Relaxed structures: Ca3YAu4

In Ca3YAu4, one Ca atom in 12 was replaced by Na or Mg. All runs used one cell of 32 atoms, in which the atoms and the lattice relaxed.

Ca3YAu4 (Im-3m), relaxed in r2SCAN (our DFT code):
{"group": "Im-3m", "cell": {"a": 7.18}, "sites": [["Au", "8c", 0.25, 0.25, 0.25], ["Ca", "6b", 0, 0, 0.5], ["Y", "2a", 0, 0, 0]]}

Ca3YAu4 (Im-3m), relaxed in PBEsol (our DFT code):
{"group": "Im-3m", "cell": {"a": 7.109}, "sites": [["Au", "8c", 0.25, 0.25, 0.25], ["Ca", "6b", 0, 0, 0.5], ["Y", "2a", 0, 0, 0]]}

Ca3YAu4 (Im-3m), relaxed in vdW-DF3-opt1 (Quantum ESPRESSO):
{"group": "Im-3m", "cell": {"a": 7.115}, "sites": [["Au", "8c", 0.25, 0.25, 0.25], ["Ca", "6b", 0, 0, 0.5], ["Y", "2a", 0, 0, 0]]}

Ca3YAu4 (Im-3m), relaxed in r2SCAN+SOC (our DFT code):
{"group": "Im-3m", "cell": {"a": 7.162}, "sites": [["Au", "8c", 0.25, 0.25, 0.25], ["Ca", "6b", 0, 0, 0.5], ["Y", "2a", 0, 0, 0]]}

Ca3YAu4 (Im-3m), relaxed in HSE06 (our DFT code):
{"group": "Im-3m", "cell": {"a": 7.235}, "sites": [["Au", "8c", 0.25, 0.25, 0.25], ["Ca", "6b", 0, 0, 0.5], ["Y", "2a", 0, 0, 0]]}

Na substituting for Ca in Ca3YAu4 (Im-3m), 1 in 12, relaxed in r2SCAN (our DFT code):
{"group": "I4/mmm", "cell": {"a": 10.137, "c": 14.337}, "sites": [["Au", "16n", 0, 0.2484, 0.1242], ["Au", "16n", 0, 0.2538, 0.3727], ["Ca", "2a", 0, 0, 0], ["Ca", "4d", 0, 0.5, 0.25], ["Ca", "8f", 0.25, 0.25, 0.25], ["Ca", "8h", 0.2456, 0.2456, 0.5], ["Na", "2b", 0, 0, 0.5], ["Y", "4c", 0, 0.5, 0], ["Y", "4e", 0, 0, 0.2533]]}

Na substituting for Ca in Ca3YAu4 (Im-3m), 1 in 12, relaxed in PBEsol (our DFT code):
{"group": "I4/mmm", "cell": {"a": 10.037, "c": 14.197}, "sites": [["Au", "16n", 0, 0.2484, 0.1242], ["Au", "16n", 0, 0.2541, 0.3726], ["Ca", "2a", 0, 0, 0], ["Ca", "4d", 0, 0.5, 0.25], ["Ca", "8f", 0.25, 0.25, 0.25], ["Ca", "8h", 0.2458, 0.2458, 0.5], ["Na", "2b", 0, 0, 0.5], ["Y", "4c", 0, 0.5, 0], ["Y", "4e", 0, 0, 0.2533]]}

Na substituting for Ca in Ca3YAu4 (Im-3m), 1 in 12, relaxed in vdW-DF3-opt1 (Quantum ESPRESSO):
{"group": "I4/mmm", "cell": {"a": 10.044, "c": 14.209}, "sites": [["Au", "16n", 0, 0.2483, 0.1242], ["Au", "16n", 0, 0.2539, 0.3728], ["Ca", "2a", 0, 0, 0], ["Ca", "4d", 0, 0.5, 0.25], ["Ca", "8f", 0.25, 0.25, 0.25], ["Ca", "8h", 0.2458, 0.2458, 0.5], ["Na", "2b", 0, 0, 0.5], ["Y", "4c", 0, 0.5, 0], ["Y", "4e", 0, 0, 0.2533]]}

Na substituting for Ca in Ca3YAu4 (Im-3m), 1 in 12, relaxed in r2SCAN+SOC (our DFT code):
{"group": "I4/mmm", "cell": {"a": 10.112, "c": 14.3}, "sites": [["Au", "16n", 0, 0.2484, 0.1242], ["Au", "16n", 0, 0.2539, 0.3728], ["Ca", "2a", 0, 0, 0], ["Ca", "4d", 0, 0.5, 0.25], ["Ca", "8f", 0.25, 0.25, 0.25], ["Ca", "8h", 0.2455, 0.2455, 0.5], ["Na", "2b", 0, 0, 0.5], ["Y", "4c", 0, 0.5, 0], ["Y", "4e", 0, 0, 0.2537]]}

Na substituting for Ca in Ca3YAu4 (Im-3m), 1 in 12, relaxed in HSE06 (our DFT code):
{"group": "I4/mmm", "cell": {"a": 10.213, "c": 14.454}, "sites": [["Au", "16n", 0, 0.2486, 0.1242], ["Au", "16n", 0, 0.254, 0.3725], ["Ca", "2a", 0, 0, 0], ["Ca", "4d", 0, 0.5, 0.25], ["Ca", "8f", 0.25, 0.25, 0.25], ["Ca", "8h", 0.2457, 0.2457, 0.5], ["Na", "2b", 0, 0, 0.5], ["Y", "4c", 0, 0.5, 0], ["Y", "4e", 0, 0, 0.2532]]}

Mg substituting for Ca in Ca3YAu4 (Im-3m), 1 in 12, relaxed in r2SCAN (our DFT code):
{"group": "I4/mmm", "cell": {"a": 10.125, "c": 14.247}, "sites": [["Au", "16n", 0, 0.2441, 0.3795], ["Au", "16n", 0, 0.2485, 0.1247], ["Ca", "2a", 0, 0, 0], ["Ca", "4d", 0, 0.5, 0.25], ["Ca", "8f", 0.25, 0.25, 0.25], ["Ca", "8h", 0.2483, 0.2483, 0.5], ["Mg", "2b", 0, 0, 0.5], ["Y", "4c", 0, 0.5, 0], ["Y", "4e", 0, 0, 0.254]]}

Mg substituting for Ca in Ca3YAu4 (Im-3m), 1 in 12, relaxed in PBEsol (our DFT code):
{"group": "I4/mmm", "cell": {"a": 10.03, "c": 14.106}, "sites": [["Au", "16n", 0, 0.2442, 0.3793], ["Au", "16n", 0, 0.2487, 0.1247], ["Ca", "2a", 0, 0, 0], ["Ca", "4d", 0, 0.5, 0.25], ["Ca", "8f", 0.25, 0.25, 0.25], ["Ca", "8h", 0.2487, 0.2487, 0.5], ["Mg", "2b", 0, 0, 0.5], ["Y", "4c", 0, 0.5, 0], ["Y", "4e", 0, 0, 0.2534]]}

Mg substituting for Ca in Ca3YAu4 (Im-3m), 1 in 12, relaxed in vdW-DF3-opt1 (Quantum ESPRESSO):
{"group": "I4/mmm", "cell": {"a": 10.038, "c": 14.12}, "sites": [["Au", "16n", 0, 0.2453, 0.3786], ["Au", "16n", 0, 0.2487, 0.1247], ["Ca", "2a", 0, 0, 0], ["Ca", "4d", 0, 0.5, 0.25], ["Ca", "8f", 0.25, 0.25, 0.25], ["Ca", "8h", 0.2483, 0.2483, 0.5], ["Mg", "2b", 0, 0, 0.5], ["Y", "4c", 0, 0.5, 0], ["Y", "4e", 0, 0, 0.2536]]}

Mg substituting for Ca in Ca3YAu4 (Im-3m), 1 in 12, relaxed in r2SCAN+SOC (our DFT code):
{"group": "I4/mmm", "cell": {"a": 10.098, "c": 14.204}, "sites": [["Au", "16n", 0, 0.2424, 0.3805], ["Au", "16n", 0, 0.249, 0.125], ["Ca", "2a", 0, 0, 0], ["Ca", "4d", 0, 0.5, 0.25], ["Ca", "8f", 0.25, 0.25, 0.25], ["Ca", "8h", 0.249, 0.249, 0.5], ["Mg", "2b", 0, 0, 0.5], ["Y", "4c", 0, 0.5, 0], ["Y", "4e", 0, 0, 0.2537]]}

Mg substituting for Ca in Ca3YAu4 (Im-3m), 1 in 12, relaxed in HSE06 (our DFT code):
{"group": "I4/mmm", "cell": {"a": 10.205, "c": 14.345}, "sites": [["Au", "16n", 0, 0.2434, 0.3798], ["Au", "16n", 0, 0.2484, 0.1245], ["Ca", "2a", 0, 0, 0], ["Ca", "4d", 0, 0.5, 0.25], ["Ca", "8f", 0.25, 0.25, 0.25], ["Ca", "8h", 0.2483, 0.2483, 0.5], ["Mg", "2b", 0, 0, 0.5], ["Y", "4c", 0, 0.5, 0], ["Y", "4e", 0, 0, 0.254]]}
